Crystal record: Bi4Sb2Se9 (C2/m)

Bi4Sb2Se9 was derived from As2Se3 (P-3m1) by replacing As by Bi, then replacing 33.3% of the Bi by Sb in an ordered pattern.

How was it computed?
The geometry is from HSE06+D3 (VASP, 450 eV cutoff) under symmetry constraints. Values from r2SCAN+D3(BJ) (VASP) follow a separate relaxation.

Computing times, on virtual CPUs of a shared Intel Xeon server
Method | k-points | One run
HSE06+D3 (VASP) | 2×2×2 | 7 min on 16 CPUs
r2SCAN+D3(BJ) (VASP) | 4×4×3 | 5.5 min on 4 CPUs
N12-SX (VASP) | 2×2×2 | 3.8 min on 16 CPUs
One run is the wall time to compute the 15-atom cell from scratch, at fixed geometry with those k-points, plus any analysis of its bands, orbitals and charges, which differs between methods. Semilocal runs correct the energies, forces and stresses of HSE06+D3 (VASP) for a coarse k-mesh, and a single run's time leaves them out.

Spin-orbit coupling is left out of the properties listed below, though the crystal holds Bi and Sb. HSE06+D3 (VASP): In tests on layered crystals, this functional mostly had a layer's own lattice within 1%, but put the layers 2 to 3% too far apart. The HSE06+D3 k-mesh is coarse, which can put its gap about 0.1 eV off.

Where are the atoms?
The crystal is monoclinic (C2/m). Its primitive cell in POSCAR format:
Bi4Sb2Se9
1.0
0.0035 7.0904 0.0015
-6.1387 -3.5482 0.0015
-0.0035 0.002 10.0618
Sb Bi Se
2 4 9
Direct
0.3325 0.9992 0.1974
0.0008 0.6675 0.8026
0.6649 0.6652 0.1868
0.9986 0.3316 0.1868
0.3348 0.3351 0.8132
0.6684 0.0014 0.8132
0.9963 0.0037 0
0.337 0.663 0
0.6667 0.3333 0
0.3198 0.9864 0.657
0.6822 0.6679 0.6571
0.0012 0.3488 0.6571
0.0136 0.6802 0.343
0.3321 0.3178 0.3429
0.6512 0.9988 0.3429

What does the calculation predict?
Band gap (eV): HSE06+D3 gives 0.86, r2SCAN+D3(BJ) gives 0.54
Formation energy (eV/atom): r2SCAN+D3(BJ) gives −0.382
Volume per atom (Å³): HSE06+D3 gives 29.19, r2SCAN+D3(BJ) gives 28.94

In HSE06+D3 the gap is direct in this ordered cell; the valence edge is mainly Se p; the conduction edge is mainly Bi p, Se s and Sb p. Rev-vdW-DF2 in the program VASP disagrees on the band gap, giving 0.20 eV.

What is known of its stability?
At 0 K, the machine-learned potential PET-MAD-S 1.6+D3(BJ) finds no imaginary vibration in a supercell of 60 atoms. Its HSE06+D3 energy of mixing from Bi2Se3 and Sb2Se3 in the P-3m1 structure is −4 meV/atom.